Crystal record: Y2InO2 (I4/mmm)

This crystal was built from Y2BiO2 (I4/mmm) by replacing Bi by In.

Method
The geometry is from r2SCAN (our DFT code, 500 eV cutoff) under symmetry constraints. Values from the hybrid HSE06 (our DFT code), PBEsol (our DFT code) and the machine-learned potential SevenNet-l3i5 follow a separate relaxation.

Computing times, on virtual CPUs of a shared Intel Xeon server
Method | k-points | One run
r2SCAN (our DFT code) | 10×10×10 | 60 s on 1 CPU
r2SCAN (VASP) | 10×10×10 | not given
PBEsol (our DFT code) | 10×10×10 | 51 s on 1 CPU
MS1 (VASP) | 10×10×10 | not given
r2SCAN+rVV10 (our DFT code) | 10×10×10 | 43 s on 1 CPU
HSE06 (our DFT code) | 8×8×8 | 51 s on 6 CPUs
SevenNet-l3i5 | n/a | under 1 s on 1 CPU
One run is the wall time to compute the 5-atom cell from scratch, at fixed geometry with those k-points, plus any analysis of its bands, orbitals and charges, which differs between methods.

HSE06 tends to make a metal's bands too wide and its moments too large, so a GGA is often nearer to measurement. The density of states is a broadened average over interpolated bands, and can be 20% or more from the value at the Fermi level itself.

Structure
data_Y2InO2
_symmetry_space_group_name_H-M 'I4/mmm'
_symmetry_Int_Tables_number 139
_cell_length_a 3.818
_cell_length_b 3.818
_cell_length_c 14.227
_cell_angle_alpha 90
_cell_angle_beta 90
_cell_angle_gamma 90
loop_
_atom_site_label
_atom_site_fract_x
_atom_site_fract_y
_atom_site_fract_z
O1 0 0.5 0.25
Y1 0 0 0.3286
In1 0 0 0

Properties
Formation energy (eV/atom): r2SCAN gives −2.703, HSE06 gives −2.596, PBEsol gives −2.524
Volume per atom (Å³): r2SCAN gives 20.74, HSE06 gives 21.08, PBEsol gives 20.06, SevenNet-l3i5 gives 20.29
Bulk modulus (GPa): HSE06 gives 56, PBEsol gives 54, SevenNet-l3i5 gives 85
Density of states at E_F (states/eV per atom): r2SCAN gives 0.42, HSE06 gives 0.30, PBEsol gives 0.50
Highest phonon at Γ (cm⁻¹): HSE06 gives 562, PBEsol gives 546, SevenNet-l3i5 gives 508

It has no band gap in r2SCAN, and the states at the Fermi level are mainly In p and Y d. It has none in HSE06 either.

Stability
At 0 K, PBEsol finds no imaginary vibration at the zone centre, though SevenNet-l3i5 finds it unstable, with imaginary vibration in a supercell of 20 atoms (down to 30i cm⁻¹).